Relaxed structures: V2CrSi6

In V2CrSi6, every V atom was replaced by Ti, Nb, Mo or Hf. Each began in the structure of V2CrSi6, and the atoms and the lattice relaxed within its symmetry.

V2CrSi6 (C222), relaxed in BEEF-vdW (VASP):
{"group": "C222", "cell": {"a": 4.499, "b": 7.832, "c": 6.329}, "sites": [["Cr", "2a", 0, 0, 0], ["Si", "4g", 0, 0.3357, 0], ["Si", "8l", 0.2457, 0.4192, 0.3317], ["V", "4k", 0.25, 0.25, 0.6663]]}

Ti2CrSi6 (C222), relaxed in r2SCAN (VASP):
{"group": "C222", "cell": {"a": 4.599, "b": 8.045, "c": 6.409}, "sites": [["Cr", "2a", 0, 0, 0], ["Si", "4g", 0, 0.3337, 0], ["Si", "8l", 0.2418, 0.4222, 0.3266], ["Ti", "4k", 0.25, 0.25, 0.6642]]}

Ti2CrSi6 (C222), relaxed in BEEF-vdW (VASP):
{"group": "C222", "cell": {"a": 4.613, "b": 8.063, "c": 6.433}, "sites": [["Cr", "2a", 0, 0, 0], ["Si", "4g", 0, 0.3336, 0], ["Si", "8l", 0.2421, 0.4216, 0.3272], ["Ti", "4k", 0.25, 0.25, 0.6644]]}

Nb2CrSi6 (C222), relaxed in r2SCAN (VASP):
{"group": "C222", "cell": {"a": 4.633, "b": 8.206, "c": 6.463}, "sites": [["Cr", "2a", 0, 0, 0], ["Nb", "4k", 0.25, 0.25, 0.6649], ["Si", "4g", 0, 0.3411, 0], ["Si", "8l", 0.2458, 0.4236, 0.3251]]}

Nb2CrSi6 (C222), relaxed in BEEF-vdW (VASP):
{"group": "C222", "cell": {"a": 4.653, "b": 8.226, "c": 6.492}, "sites": [["Cr", "2a", 0, 0, 0], ["Nb", "4k", 0.25, 0.25, 0.665], ["Si", "4g", 0, 0.3405, 0], ["Si", "8l", 0.2458, 0.4231, 0.3253]]}

Mo2CrSi6 (C222), relaxed in r2SCAN (VASP):
{"group": "C222", "cell": {"a": 4.507, "b": 7.883, "c": 6.488}, "sites": [["Cr", "2a", 0, 0, 0], ["Mo", "4k", 0.25, 0.25, 0.6684], ["Si", "4g", 0, 0.3384, 0], ["Si", "8l", 0.2497, 0.0807, 0.3274]]}

Mo2CrSi6 (C222), relaxed in PBEsol (VASP):
{"group": "C222", "cell": {"a": 4.502, "b": 7.867, "c": 6.483}, "sites": [["Cr", "2a", 0, 0, 0], ["Mo", "4k", 0.25, 0.25, 0.6682], ["Si", "4g", 0, 0.3375, 0], ["Si", "8l", 0.2494, 0.0808, 0.3276]]}

Mo2CrSi6 (C222), relaxed in BEEF-vdW (VASP):
{"group": "C222", "cell": {"a": 4.532, "b": 7.923, "c": 6.512}, "sites": [["Cr", "2a", 0, 0, 0], ["Mo", "4k", 0.25, 0.25, 0.6682], ["Si", "4g", 0, 0.3382, 0], ["Si", "8l", 0.2499, 0.4194, 0.3276]]}

Hf2CrSi6 (C222), relaxed in PBEsol (VASP):
{"group": "C222", "cell": {"a": 4.725, "b": 8.377, "c": 6.576}, "sites": [["Cr", "2a", 0, 0, 0], ["Hf", "4k", 0.25, 0.25, 0.662], ["Si", "4g", 0, 0.3364, 0], ["Si", "8l", 0.2424, 0.4244, 0.3195]]}

Hf2CrSi6 (C222), relaxed in BEEF-vdW (VASP):
{"group": "C222", "cell": {"a": 4.755, "b": 8.453, "c": 6.619}, "sites": [["Cr", "2a", 0, 0, 0], ["Hf", "4k", 0.25, 0.25, 0.6621], ["Si", "4g", 0, 0.3375, 0], ["Si", "8l", 0.2413, 0.4248, 0.3193]]}

Ti2CrSi6 (C222), held on the lattice of V2CrSi6, relaxed in r2SCAN (VASP):
{"group": "C222", "cell": {"a": 4.475, "b": 7.791, "c": 6.301}, "sites": [["Cr", "2a", 0, 0, 0], ["Si", "4g", 0, 0.3337, 0], ["Si", "8l", 0.2429, 0.4213, 0.3274], ["Ti", "4k", 0.25, 0.25, 0.6646]]}

Ti2CrSi6 (C222), held on the lattice of V2CrSi6, relaxed in PBEsol (VASP):
{"group": "C222", "cell": {"a": 4.472, "b": 7.782, "c": 6.297}, "sites": [["Cr", "2a", 0, 0, 0], ["Si", "4g", 0, 0.3333, 0], ["Si", "8l", 0.2437, 0.4207, 0.3279], ["Ti", "4k", 0.25, 0.25, 0.6647]]}

Ti2CrSi6 (C222), held on the lattice of V2CrSi6, relaxed in BEEF-vdW (VASP):
{"group": "C222", "cell": {"a": 4.499, "b": 7.832, "c": 6.329}, "sites": [["Cr", "2a", 0, 0, 0], ["Si", "4g", 0, 0.3336, 0], ["Si", "8l", 0.243, 0.421, 0.3278], ["Ti", "4k", 0.25, 0.25, 0.6647]]}
